Relaxed structures: IrRhCo2

Shear strain was applied to IrRhCo2 between [0001] and [1-100]. The strain is the decrease of the right angle between them, in hundredths of a radian. Only the atoms relaxed in the strained cells.

IrRhCo2 (R-3m), spin-polarized, relaxed in PBEsol (Quantum ESPRESSO):
{"group": "R-3m", "cell": {"a": 2.62, "c": 25.004}, "sites": [["Co", "6c", 0, 0, 0.2503], ["Ir", "3b", 0, 0, 0.5], ["Rh", "3a", 0, 0, 0]]}

IrRhCo2 (R-3m), spin-polarized, relaxed in vdW-DF2 (SIESTA):
{"group": "R-3m", "cell": {"a": 2.73, "c": 26.089}, "sites": [["Co", "6c", 0, 0, 0.2501], ["Ir", "3b", 0, 0, 0.5], ["Rh", "3a", 0, 0, 0]]}

IrRhCo2 (R-3m), +0.75% shear strain between [0001] and [1-100], spin-polarized, relaxed in PBEsol (Quantum ESPRESSO):
{"group": "C2/m", "cell": {"a": 4.538, "b": 2.62, "c": 8.46, "beta": 99.87}, "sites": [["Co", "4i", 0.25, 0, 0.7508], ["Ir", "2d", 0, 0.5, 0.5], ["Rh", "2a", 0, 0, 0]]}

IrRhCo2 (R-3m), +0.75% shear strain between [0001] and [1-100], spin-polarized, relaxed in vdW-DF2 (SIESTA):
{"group": "C2/m", "cell": {"a": 4.728, "b": 2.73, "c": 8.826, "beta": 99.86}, "sites": [["Co", "4i", 0.2499, 0, 0.7504], ["Ir", "2d", 0, 0.5, 0.5], ["Rh", "2a", 0, 0, 0]]}

IrRhCo2 (R-3m), +1.5% shear strain between [0001] and [1-100], spin-polarized, relaxed in PBEsol (Quantum ESPRESSO):
{"group": "C2/m", "cell": {"a": 4.538, "b": 2.62, "c": 8.449, "beta": 99.45}, "sites": [["Co", "4i", 0.2497, 0, 0.7508], ["Ir", "2d", 0, 0.5, 0.5], ["Rh", "2a", 0, 0, 0]]}

IrRhCo2 (R-3m), +1.5% shear strain between [0001] and [1-100], spin-polarized, relaxed in vdW-DF2 (SIESTA):
{"group": "C2/m", "cell": {"a": 4.728, "b": 2.73, "c": 8.815, "beta": 99.44}, "sites": [["Co", "4i", 0.2496, 0, 0.7504], ["Ir", "2d", 0, 0.5, 0.5], ["Rh", "2a", 0, 0, 0]]}

IrRhCo2 (R-3m), +2.25% shear strain between [0001] and [1-100], spin-polarized, relaxed in PBEsol (Quantum ESPRESSO):
{"group": "C2/m", "cell": {"a": 4.539, "b": 2.62, "c": 8.438, "beta": 99.04}, "sites": [["Co", "4i", 0.2494, 0, 0.7508], ["Ir", "2d", 0, 0.5, 0.5], ["Rh", "2a", 0, 0, 0]]}

IrRhCo2 (R-3m), +2.25% shear strain between [0001] and [1-100], spin-polarized, relaxed in vdW-DF2 (SIESTA):
{"group": "C2/m", "cell": {"a": 4.729, "b": 2.73, "c": 8.804, "beta": 99.02}, "sites": [["Co", "4i", 0.2494, 0, 0.7504], ["Ir", "2d", 0, 0.5, 0.5], ["Rh", "2a", 0, 0, 0]]}
